TiTa2VC3 (R3m)

The starting structure is that of Ta4C3 (R3m), with 1/4 of the Ta replaced by V and 1/4 of the Ta replaced by Ti in one ordered arrangement.

How was it computed?
VASP relaxed the cell in r2SCAN, with PBE PAW potentials (C, Ti_sv, V_sv, Ta_pv), a 520 eV cutoff, Gaussian smearing of 0.1 eV. That geometry also served for RPA@r2SCAN (VASP). A copy was also relaxed with PBEsol (Quantum ESPRESSO) and the machine-learned potential PET-OMat-S.

Computing times, on virtual CPUs of a shared Intel Xeon server
Method | k-points | One run
r2SCAN (VASP) | 13×13×13 | not given
PBEsol (Quantum ESPRESSO) | 13×13×13 | 4.4 min on 8 CPUs
OFR2 (VASP) | 13×13×13 | not given
revTPSS (VASP) | 13×13×13 | not given
RPA@r2SCAN (VASP) | n/a | not given
PET-OMat-S | n/a | under 1 s on 1 CPU
PBEsol+DMFT (w2dynamics) | 12×12×12 | not given
One run is the wall time to compute the 7-atom cell from scratch, at fixed geometry with those k-points, plus any analysis of its bands, orbitals and charges, which differs between methods. The RPA's time for a cell covers about twenty starts of its program, on the primitive cell and several k-meshes, which count as one run. DMFT's k-points and times are for primitive cells, which can have fewer atoms, and one run covers its bands and all the iterations of its loop.

The formation energy's elemental references include diamond-cubic C. The RPA's numerical error is about 5 meV per atom in a crystal with a clear gap and 15 in one without, or at times three times that, so it doesn't resolve smaller differences. The density of states is a broadened average over interpolated bands, and can be 20% or more from the value at the Fermi level itself.

Where are the atoms?
The crystal is trigonal (R3m). Its primitive cell in POSCAR format:
TiTa2VC3
1.0
1.537 2.6621 0
-1.537 2.6621 0
0 -1.7748 9.9092
C Ti V Ta
3 1 1 2
Direct
0.4919 0.4919 0.4756
0.0074 0.0074 0.0222
0.915 0.915 0.7449
0.3776 0.3776 0.1329
0.7918 0.7918 0.3753
0.6274 0.6274 0.8823
0.2039 0.2039 0.6118

What does the calculation predict?
Property | r2SCAN | PBEsol | RPA@r2SCAN | PET-OMat-S
Formation energy (eV/atom) | −0.701 | −0.654 | −0.664 | −0.644
Volume per atom (Å³) | 11.58 | 11.33 | n/a | 11.67
Bulk modulus (GPa) | n/a | n/a | n/a | 224
Density of states at E_F (states/eV per atom) | 0.63 | 0.62 | n/a | n/a

It has no band gap in r2SCAN, and the states at the Fermi level are mainly V d and Ta d. Dynamical mean-field theory (PBEsol+DMFT in w2dynamics; U = 3.7 eV and J = 0.57 eV on Ti d; U = 4.9 eV and J = 0.64 eV on V d) describes the paramagnet at 600 K. Such results depend on U and J. The paramagnet is a Fermi liquid. It has a mass enhancement of 1.2 and no large unscreened d moment.

What is known of its stability?
At 0 K, PET-OMat-S finds no imaginary vibration in a supercell of 28 atoms.